Relaxed structures: WMo3Te8

A uniaxial stress strained WMo3Te8 along [001]. Positive strain is tensile. Indices refer to the conventional cell of the ordered crystal (Pmm2). On the hexagonal axes of the simpler crystal in which Mo and W aren't told apart, [001] is of the type <10-10>. The atoms and the rest of the lattice relaxed, so that the only stress is the imposed one.

WMo3Te8 (Pmm2), -2% uniaxial strain along [001], relaxed in rev-vdW-DF2 (VASP):
{"group": "Pmm2", "cell": {"a": 3.551, "b": 14.128, "c": 6.001}, "sites": [["Mo", "1a", 0, 0, 0.8336], ["Mo", "1b", 0, 0.5, 0.1669], ["Mo", "1c", 0.5, 0, 0.3336], ["Te", "2g", 0, 0.1292, 0.169], ["Te", "2g", 0, 0.3706, 0.8317], ["Te", "2h", 0.5, 0.1292, 0.669], ["Te", "2h", 0.5, 0.3705, 0.3304], ["W", "1d", 0.5, 0.5, 0.6658]]}
